Relaxed structures: HfTiGe4

Films of HfTiGe4 with (110) faces were cut to different thicknesses. Each has the bulk's composition, and bare surfaces. Indices refer to the conventional cell of the ordered crystal (C2/m). On the tetragonal axes of the simpler crystal in which Ti and Hf aren't told apart, (110) is of the type {101}. The in-plane lattice was held at the bulk's, and all atoms relaxed.

The (110) surface of HfTiGe4 (C2/m), 5.9 Å film, relaxed in PBEsol:
12
Lattice="5.0382 -0.0041 0 -2.5175 6.677 0 0 0 17.9546" pbc="T T F"
Ge -0.139 2.066 6.757
Ge 1.009 5.247 6.81
Hf -1.609 6.31 7.615
Ti 2.213 3.005 7.694
Ge 3.298 0.718 8.136
Ge -0.521 3.959 8.304
Ge 0.946 1.606 9.65
Ge 2.166 4.843 9.818
Ti 3.25 2.556 10.261
Hf -0.483 5.932 10.34
Ge 4.454 0.313 11.145
Ge 0.564 3.499 11.198

The (110) surface of HfTiGe4 (C2/m), 8.9 Å film, relaxed in PBEsol:
18
Lattice="5.0382 -0.0041 0 -2.5175 6.677 0 0 0 20.9162" pbc="T T F"
Ge -0.089 2.098 6.719
Ge 1.123 5.132 6.723
Hf -1.484 6.296 7.43
Ti 2.319 2.919 7.535
Ge 3.407 0.651 8.376
Ge -0.473 3.951 8.456
Ge 0.792 1.658 9.453
Ge 2.03 4.903 9.464
Ti 3.222 2.595 10.458
Hf -0.556 5.935 10.458
Ge 4.414 0.287 11.452
Ge 0.614 3.536 11.464
Ge 1.879 1.242 12.46
Ge 3.037 4.539 12.54
Ti 4.125 2.27 13.381
Hf 0.372 5.575 13.487
Ge 0.283 0.062 14.193
Ge 1.494 3.096 14.197

The (110) surface of HfTiGe4 (C2/m), 11.8 Å film, relaxed in PBEsol:
24
Lattice="5.0382 -0.0041 0 -2.5175 6.677 0 0 0 23.8778" pbc="T T F"
Ge -0.134 2.116 6.658
Ge 1.063 5.187 6.71
Hf -1.543 6.33 7.486
Ti 2.244 2.948 7.591
Ge 3.391 0.676 8.219
Ge -0.488 3.95 8.362
Ge 0.734 1.673 9.522
Ge 1.996 4.916 9.541
Ti 3.244 2.567 10.341
Hf -0.524 5.944 10.361
Ge 4.367 0.333 11.526
Ge 0.516 3.54 11.521
Ge 1.871 1.283 12.356
Ge 3.058 4.486 12.352
Ti 4.181 2.252 13.536
Hf 0.393 5.556 13.516
Ge -2.126 6.584 14.337
Ge 1.652 3.15 14.356
Ge 2.874 0.873 15.516
Ge -1.004 4.147 15.658
Ti 0.142 1.875 16.286
Hf 1.412 5.17 16.391
Ge 2.521 2.707 17.22
Ge -1.194 6.313 17.168
